Relaxed structures: NaTl2BiI6

In NaTl2BiI6, one I atom in 18 (site 1 of 2) was replaced by Se, Br or Te. All runs used one cell of 30 atoms, in which the atoms and the lattice relaxed.

NaTl2BiI6 (R3), relaxed in HSE06:
{"group": "R3", "cell": {"a": 8.528, "c": 21.512}, "sites": [["Bi", "3a", 0, 0, 0.5069], ["I", "9b", 0.0241, 0.6187, 0.2608], ["I", "9b", 0.07, 0.3369, 0.0947], ["Na", "3a", 0, 0, 0.0003], ["Tl", "3a", 0, 0, 0.2066], ["Tl", "3a", 0, 0, 0.7128]]}

Se substituting for I (site 1 of 2) in NaTl2BiI6 (R3), 1 in 18, spin-polarized, relaxed in HSE06:
30
Lattice="-8.3332 -0.0493 0.0513 4.2095 7.366 -0.0385 0.1283 0.0416 -21.767" pbc="T T T"
I 1.035 2.603 -20.057
I -2.22 5.338 -20.059
I 1.762 6.817 -20.128
Tl -3.929 2.462 -18.924
Bi 0.213 4.95 -18.201
I -4.739 0.055 -16.507
I -5.576 4.391 -16.487
I -1.466 3.092 -16.416
Tl -8.086 0.017 -15.561
Na -4.003 2.617 -14.172
I 1.852 7.365 -13.2
Se -2.982 5.322 -13.031
I -6.948 2.123 -12.933
Tl -0.474 4.777 -11.724
Bi -4.052 7.139 -11.303
I 2.499 5.243 -9.742
I -0.931 2.598 -9.479
I -1.6 6.92 -9.373
Tl -4.158 2.472 -8.138
Na 0.034 4.887 -7.43
I -3.273 0.112 -5.663
I -6.598 2.806 -5.587
I -2.594 4.338 -5.616
Tl -4.089 7.301 -4.432
Bi -4.138 2.414 -3.762
I -5.75 0.459 -2.001
I -1.629 1.945 -2.039
I -4.933 4.82 -2.021
Tl 0.059 4.857 -0.856
Na -8.283 -0.034 0.025

Se substituting for I (site 1 of 2) in NaTl2BiI6 (R3), 1 in 18, spin-polarized, relaxed in PBEsol:
30
Lattice="-8.157 -0.0372 0.0245 4.1108 7.1823 -0.0277 0.0592 0.0491 -21.3023" pbc="T T T"
I 1.644 6.691 -19.693
I 0.98 2.506 -19.625
I -2.297 5.192 -19.619
Tl -3.92 2.395 -18.496
Bi 0.126 4.82 -17.77
I -4.721 0.104 -16.104
I -5.496 4.273 -16.108
I -1.54 2.938 -16.028
Tl -3.854 7.15 -15.281
Na -3.919 2.66 -13.71
I 1.684 7.128 -12.979
Se -2.819 5.303 -12.91
I 1.22 2.213 -12.82
Tl -0.371 4.808 -11.491
Bi -3.997 7.005 -11.139
I 2.414 5.008 -9.571
I -1.025 2.528 -9.346
I -1.601 6.843 -9.168
Tl -4.083 2.435 -7.933
Na 0.026 4.749 -7.352
I -3.15 0.09 -5.613
I -6.528 2.7 -5.506
I -2.545 4.301 -5.533
Tl -4.033 7.117 -4.29
Bi -4.062 2.348 -3.71
I -5.618 0.371 -1.96
I -1.58 1.929 -1.967
I -4.902 4.712 -1.96
Tl 0.039 4.721 -0.759
Na -4 7.14 -0.05

Se substituting for I (site 1 of 2) in NaTl2BiI6 (R3), 1 in 18, spin-polarized, relaxed in r2SCAN:
30
Lattice="-8.3246 -0.0334 0.0381 4.1912 7.3226 -0.0389 0.0952 0.0627 -21.4651" pbc="T T T"
I 1.734 6.813 -19.854
I 0.991 2.578 -19.779
I -2.278 5.346 -19.789
Tl -3.971 2.475 -18.709
Bi 0.165 4.944 -17.935
I -4.78 0.113 -16.257
I -1.526 3.075 -16.155
I -5.603 4.386 -16.248
Tl -8.114 0.022 -15.402
Na -3.998 2.637 -13.974
I 1.766 7.332 -13.015
Se -2.988 5.319 -12.915
I -6.949 2.162 -12.8
Tl -0.443 4.808 -11.63
Bi -4.065 7.121 -11.165
I 2.48 5.226 -9.538
I -0.969 2.595 -9.363
I -1.627 6.918 -9.229
Tl -4.161 2.483 -8.051
Na 0.022 4.864 -7.356
I -3.264 0.093 -5.606
I -6.624 2.816 -5.522
I -2.574 4.352 -5.544
Tl -4.11 7.276 -4.392
Bi -4.141 2.407 -3.715
I -5.757 0.447 -1.951
I -1.639 1.929 -1.969
I -4.944 4.813 -1.959
Tl 0.045 4.827 -0.875
Na -8.274 -0.031 0.004

Br substituting for I (site 1 of 2) in NaTl2BiI6 (R3), 1 in 18, relaxed in HSE06:
30
Lattice="-8.5137 0.0041 0.0108 4.2532 7.3482 -0.0272 0.0273 0.0634 -21.4478" pbc="T T T"
I -2.388 5.342 -19.851
I 1.586 6.892 -19.869
I 0.941 2.671 -19.846
Tl -4.219 2.525 -18.668
Bi 0.039 4.994 -17.977
I -5.002 0.064 -16.253
I 2.569 4.471 -16.285
I -1.647 3.081 -16.244
Tl -8.444 0.081 -15.313
Na -4.154 2.759 -14.092
I -2.428 0.375 -12.814
Br -3.391 5.267 -12.787
I -6.957 1.957 -12.732
Tl -0.143 4.927 -11.722
Bi 4.232 7.339 -10.969
I 2.515 5.34 -9.367
I -0.881 2.406 -9.256
I -1.772 6.813 -9.222
Tl -4.29 2.418 -8.156
Na 0.01 4.871 -7.23
I -3.341 0.148 -5.623
I -6.692 2.795 -5.608
I -2.73 4.352 -5.633
Tl -4.253 7.331 -4.45
Bi -4.245 2.435 -3.741
I -5.927 0.492 -2.035
I -1.723 1.956 -2.04
I -5.081 4.859 -2.032
Tl 0.025 4.887 -0.943
Na -8.489 0.011 0.009

Br substituting for I (site 1 of 2) in NaTl2BiI6 (R3), 1 in 18, relaxed in PBEsol:
30
Lattice="-8.3685 0.0169 0.0098 4.1696 7.207 -0.0323 0.025 0.0803 -20.841" pbc="T T T"
Na -8.319 0.101 -20.814
I 1.504 6.852 -19.36
I 1 2.658 -19.339
I -2.389 5.196 -19.34
Tl -4.15 2.502 -18.089
Bi 0.033 4.918 -17.47
I -1.62 2.978 -15.764
I -5.818 4.43 -15.781
I -4.938 0.115 -15.733
Tl -8.286 0.097 -14.893
Na -4.074 2.694 -13.673
I -2.412 0.286 -12.522
Br -3.261 5.208 -12.494
I -6.884 2.011 -12.418
Tl -0.163 4.849 -11.351
Bi 4.148 7.208 -10.667
I 2.448 5.187 -9.097
I -0.923 2.4 -8.974
I -1.727 6.724 -8.92
Tl -4.229 2.396 -7.945
Na 0.008 4.786 -7.004
I -3.196 0.177 -5.531
I -6.615 2.678 -5.504
I -2.739 4.358 -5.53
Tl -4.198 7.208 -4.267
Bi -4.175 2.403 -3.643
I -5.823 0.447 -1.945
I -1.664 1.958 -1.944
I -5.052 4.797 -1.941
Tl 0.011 4.808 -0.928

Br substituting for I (site 1 of 2) in NaTl2BiI6 (R3), 1 in 18, relaxed in r2SCAN:
30
Lattice="-8.4991 0.0108 0.0093 4.2401 7.3195 -0.0384 0.0239 0.0991 -21.0991" pbc="T T T"
I 1.598 6.923 -19.556
I 0.942 2.676 -19.531
I -2.412 5.369 -19.539
Tl -4.214 2.557 -18.387
Bi 0.035 5.012 -17.676
I 2.566 4.478 -15.98
I -4.995 0.128 -15.94
I -1.656 3.101 -15.935
Tl -8.427 0.116 -15.116
Na -4.155 2.753 -13.874
I -2.444 0.391 -12.62
Br -3.383 5.266 -12.629
I -6.93 1.994 -12.532
Tl -0.171 4.927 -11.603
Bi 4.218 7.325 -10.795
I 2.488 5.311 -9.213
I -0.89 2.431 -9.075
I -1.762 6.793 -9.057
Tl -4.289 2.426 -8.08
Na 0.008 4.858 -7.132
I -3.32 0.14 -5.556
I -2.711 4.369 -5.556
I -6.702 2.799 -5.537
Tl -4.254 7.317 -4.409
Bi -4.238 2.435 -3.681
I -5.926 0.486 -1.969
I -1.714 1.952 -1.967
I -5.084 4.864 -1.967
Tl 0.019 4.875 -0.973
Na -8.474 0.011 0

Te substituting for I (site 1 of 2) in NaTl2BiI6 (R3), 1 in 18, spin-polarized, relaxed in HSE06:
30
Lattice="-8.3852 0.0161 0.0757 4.1787 7.4062 -0.0513 0.1918 0.0407 -21.6449" pbc="T T T"
I 1.086 2.672 -19.993
I -2.185 5.381 -19.999
I 1.786 6.899 -20.027
Tl -3.918 2.521 -18.843
Bi 0.249 4.985 -18.14
I -4.757 0.075 -16.46
I -1.456 3.15 -16.358
I -5.601 4.47 -16.384
Tl -8.129 0.122 -15.508
Na -4.066 2.392 -14.249
I 1.896 7.424 -13.145
Te -3.09 5.318 -13.007
I -6.904 2.145 -12.776
Tl -0.269 4.845 -11.599
Bi -4.11 7.332 -11.117
I 2.451 5.362 -9.578
I -0.91 2.61 -9.319
I -1.687 6.994 -9.24
Tl -4.186 2.552 -8.12
Na -0.001 4.93 -7.308
I -3.301 0.205 -5.629
I -2.66 4.439 -5.556
I -6.635 2.873 -5.525
Tl 4.2 7.402 -4.464
Bi -4.173 2.488 -3.717
I -5.791 0.524 -1.958
I -1.642 1.982 -2.013
I -4.983 4.898 -1.973
Tl 0.023 4.942 -0.924
Na -8.328 0.027 0.05

Te substituting for I (site 1 of 2) in NaTl2BiI6 (R3), 1 in 18, spin-polarized, relaxed in PBEsol:
30
Lattice="-8.2137 0.0209 0.0641 4.0886 7.2373 -0.0571 0.1631 0.0741 -21.1076" pbc="T T T"
I 1.086 2.638 -19.517
I -2.211 5.273 -19.511
I 1.714 6.835 -19.526
Tl -3.872 2.506 -18.34
Bi 0.211 4.912 -17.648
I -4.713 0.163 -16
I -1.489 3.067 -15.902
I -5.48 4.388 -15.933
Tl -8.009 0.141 -15.187
Na -3.997 2.413 -13.711
Te -2.873 5.264 -12.866
I 1.762 7.145 -12.896
I 1.282 2.189 -12.656
Tl -0.275 4.805 -11.303
Bi -4.04 7.145 -10.938
I 2.409 5.14 -9.37
I -0.938 2.541 -9.125
I -1.627 6.889 -9.023
Tl -4.097 2.5 -7.912
Na 0.014 4.827 -7.158
I -3.136 0.204 -5.554
I -6.541 2.732 -5.462
I -2.636 4.424 -5.482
Tl 4.111 7.234 -4.28
Bi -4.085 2.439 -3.647
I -5.646 0.473 -1.878
I -1.582 1.992 -1.925
I -4.939 4.808 -1.901
Tl 0.02 4.842 -0.838
Na -8.157 0.035 0.041

Te substituting for I (site 1 of 2) in NaTl2BiI6 (R3), 1 in 18, spin-polarized, relaxed in r2SCAN:
30
Lattice="-8.367 0.0268 0.0678 4.1601 7.3698 -0.0453 0.1736 0.0348 -21.3741" pbc="T T T"
I 1.053 2.625 -19.75
I -2.23 5.369 -19.756
I 1.775 6.875 -19.775
Tl -3.943 2.505 -18.656
Bi 0.215 4.957 -17.902
I -4.778 0.096 -16.239
I -5.603 4.439 -16.165
I -1.499 3.103 -16.131
Tl -8.141 0.112 -15.37
Na -4.054 2.402 -14.064
I 1.832 7.381 -12.972
Te -3.06 5.283 -12.881
I -6.901 2.174 -12.654
Tl -0.264 4.829 -11.472
Bi -4.108 7.295 -10.986
I 2.438 5.333 -9.393
I -0.921 2.579 -9.185
I -1.688 6.971 -9.09
Tl -4.185 2.549 -8.043
Na -0.003 4.914 -7.222
I -3.281 0.183 -5.566
I -6.648 2.877 -5.469
I -2.639 4.452 -5.498
Tl 4.183 7.367 -4.417
Bi -4.166 2.485 -3.67
I -1.638 1.976 -1.955
I -5.785 0.521 -1.902
I -4.987 4.898 -1.917
Tl 0.013 4.922 -0.937
Na -8.312 0.034 0.033
